Computed properties of Pb3Sn3WO12 (R3)

This crystal was modelled from Pb3Ge3WO12 (R3; itself made from In6WO12 by substitution) by replacing Ge by Sn.

How was it computed?
Structure relaxed by PBEsol in the program VASP. Also run on that structure: the hybrid HSE06@PBE (GPAW). Relaxed separately: the machine-learned potential CHGNet 0.3.0.

Computing times, on virtual CPUs of a shared server
Method | k-points | One run
PBEsol (VASP) | 4×4×4 | not given
rSCAN (GPAW) | 4×4×4 | 30 min on 8 CPUs
HSE06@PBE (GPAW) | 2×2×2 | 4.3 min on 6 CPUs
CHGNet 0.3.0 | n/a | under 1 s on 1 CPU
One run is the wall time to compute the 19-atom cell from scratch, at fixed geometry with those k-points, plus any analysis of its bands, orbitals and charges, which differs between methods.

An atom moved by 1.2 Å as the cell relaxed, so its bonds may not be those that it was built with. The cell's proportions changed by 26% as it relaxed. The HSE06@PBE k-mesh misses a band edge, which was reached by a step of 0.21 eV along the PBEsol bands. Spin-orbit coupling is left out of the properties listed below, though the crystal holds Pb and W.

Where are the atoms?
data_Pb3Sn3WO12
_symmetry_space_group_name_H-M 'R3'
_symmetry_Int_Tables_number 146
_cell_length_a 9.877
_cell_length_b 9.877
_cell_length_c 9.416
_cell_angle_alpha 90
_cell_angle_beta 90
_cell_angle_gamma 120
loop_
_atom_site_label
_atom_site_fract_x
_atom_site_fract_y
_atom_site_fract_z
O1 0.0921 0.3906 0.1685
O2 0.162 0.1962 0.3435
O3 0.1813 0.0939 0.0849
O4 0.4687 0.2478 0.2008
Sn1 0.2378 0.0466 0.2811
W1 0 0 0.9672
Pb1 0.0759 0.6155 0.2655

What does the calculation predict?
Band gap (eV): PBEsol gives 2.22, HSE06@PBE gives 3.54
Formation energy (eV/atom): PBEsol gives −1.609
Volume per atom (Å³): PBEsol gives 13.96, CHGNet 0.3.0 gives 14.40
Bulk modulus (GPa): CHGNet 0.3.0 gives 93

In PBEsol the gap is nearly direct; the valence edge is mainly O p and Pb s.

What is known of its stability?
At 0 K, local-orbital PBEsol in the program CP2K finds no imaginary vibration at the zone centre.